Relaxed structures: Ga4PAs2Sb

In Ga4PAs2Sb, a fraction x of the Ga atoms was replaced by Al. Every composition used one cell of 8 atoms with 4 of these sites, and the atoms and the lattice relaxed.

Ga4PAs2Sb (I-4), relaxed in WC (GPAW):
{"group": "I-4", "cell": {"a": 5.744, "c": 11.473}, "sites": [["As", "2b", 0, 0, 0.5], ["As", "2d", 0, 0.5, 0.75], ["Ga", "8g", 0.2326, 0.7548, 0.3689], ["P", "2c", 0, 0.5, 0.25], ["Sb", "2a", 0, 0, 0]]}

Ga4PAs2Sb (I-4), relaxed in TM (VASP):
{"group": "I-4", "cell": {"a": 5.709, "c": 11.399}, "sites": [["As", "2b", 0, 0, 0.5], ["As", "2d", 0, 0.5, 0.75], ["Ga", "8g", 0.2296, 0.7566, 0.3681], ["P", "2c", 0, 0.5, 0.25], ["Sb", "2a", 0, 0, 0]]}

Ga4PAs2Sb (I-4), relaxed in r2SCANh (VASP):
{"group": "I-4", "cell": {"a": 5.715, "c": 11.42}, "sites": [["As", "2b", 0, 0, 0.5], ["As", "2d", 0, 0.5, 0.75], ["Ga", "8g", 0.2317, 0.7554, 0.3686], ["P", "2c", 0, 0.5, 0.25], ["Sb", "2a", 0, 0, 0]]}

Al2Ga2PAs2Sb (P1), relaxed in WC (GPAW):
8
Lattice="-0.0042 5.7376 -4.0601 -0.0042 5.74 4.0634 4.0661 -5.7418 -0.0017" pbc="T T T"
P 2.027 2.867 -2.028
Ga 0.05 4.246 -1.94
Ga 2.121 1.491 -0.047
As 0.007 5.739 0.014
Al 1.926 7.263 0.057
Al 4.012 -1.529 1.929
As 2.033 2.869 2.029
Sb 4.055 -0.002 4.055

Al2Ga2PAs2Sb (P1), relaxed in r2SCAN+rVV10 (our DFT code):
8
Lattice="-0.0018 5.7191 -4.0468 -0.0016 5.7209 4.0493 4.0499 -5.7213 -0.0012" pbc="T T T"
P 2.017 2.859 -2.016
Ga 0.052 4.226 -1.927
Ga 2.119 1.493 -0.049
As 0.003 5.72 0.008
Sb 4.044 5.719 0.001
Al 1.918 7.237 0.053
Al 4 -1.519 1.92
As 2.031 2.86 2.018

Al2Ga2PAs2Sb (P1), relaxed in r2SCANh (VASP):
8
Lattice="-0.0019 5.7219 -4.0473 -0.0019 5.7239 4.0503 4.0508 -5.7243 -0.0015" pbc="T T T"
P 2.017 2.86 -2.018
Ga 0.05 4.23 -1.928
Ga 2.121 1.491 -0.049
As 0.006 5.723 0.01
Al 1.919 7.242 0.053
Al 4 -1.521 1.92
As 2.029 2.861 2.019
Sb 4.046 0 4.047

Al4PAs2Sb (I-4), relaxed in TM (VASP):
{"group": "I-4", "cell": {"a": 5.725, "c": 11.43}, "sites": [["Al", "8g", 0.2304, 0.7567, 0.3678], ["As", "2b", 0, 0, 0.5], ["As", "2d", 0, 0.5, 0.75], ["P", "2c", 0, 0.5, 0.25], ["Sb", "2a", 0, 0, 0]]}

Al4PAs2Sb (I-4), relaxed in r2SCANh (VASP):
{"group": "I-4", "cell": {"a": 5.739, "c": 11.46}, "sites": [["Al", "8g", 0.2313, 0.7568, 0.3682], ["As", "2b", 0, 0, 0.5], ["As", "2d", 0, 0.5, 0.75], ["P", "2c", 0, 0.5, 0.25], ["Sb", "2a", 0, 0, 0]]}
